Relaxed structures: Ga2Al2AsP3

A uniaxial stress strained Ga2Al2AsP3 along [010]. Positive strain is tensile. Indices refer to the conventional cell of the ordered crystal (Fmm2). On the tetragonal axes of the simpler crystal in which P and As aren't told apart, [010] is of the type <100>. The atoms and the rest of the lattice relaxed, so that the only stress is the imposed one.

Ga2Al2AsP3 (Fmm2), -1% uniaxial strain along [010], relaxed in PBE:
{"group": "Fmm2", "cell": {"a": 7.792, "b": 7.873, "c": 11.164}, "sites": [["Al", "8d", 0.2436, 0, 0.7474], ["As", "4a", 0, 0, 0.3745], ["Ga", "8c", 0, 0.2441, 0.0018], ["P", "4a", 0, 0, 0.8751], ["P", "8b", 0.25, 0.25, 0.126]]}

Ga2Al2AsP3 (Fmm2), +1% uniaxial strain along [010], relaxed in PBE:
{"group": "Fmm2", "cell": {"a": 7.87, "b": 7.95, "c": 11.066}, "sites": [["Al", "8c", 0, 0.2436, 0.7519], ["As", "4a", 0, 0, 0.1264], ["Ga", "8d", 0.2442, 0, 0.4975], ["P", "4a", 0, 0, 0.6257], ["P", "8b", 0.25, 0.25, 0.3746]]}

Ga2Al2AsP3 (Fmm2), +2% uniaxial strain along [010], relaxed in PBE:
{"group": "Fmm2", "cell": {"a": 7.869, "b": 8.029, "c": 11.016}, "sites": [["Al", "8c", 0, 0.2436, 0.7516], ["As", "4a", 0, 0, 0.1269], ["Ga", "8d", 0.2443, 0, 0.4972], ["P", "4a", 0, 0, 0.626], ["P", "8b", 0.25, 0.25, 0.3748]]}

Ga2Al2AsP3 (Fmm2), +2% uniaxial strain along [010], other dimensions held, relaxed in PBE:
{"group": "Fmm2", "cell": {"a": 7.871, "b": 8.029, "c": 11.116}, "sites": [["Al", "8c", 0, 0.2435, 0.7516], ["As", "4a", 0, 0, 0.1268], ["Ga", "8d", 0.2443, 0, 0.4972], ["P", "4a", 0, 0, 0.626], ["P", "8b", 0.25, 0.25, 0.3748]]}
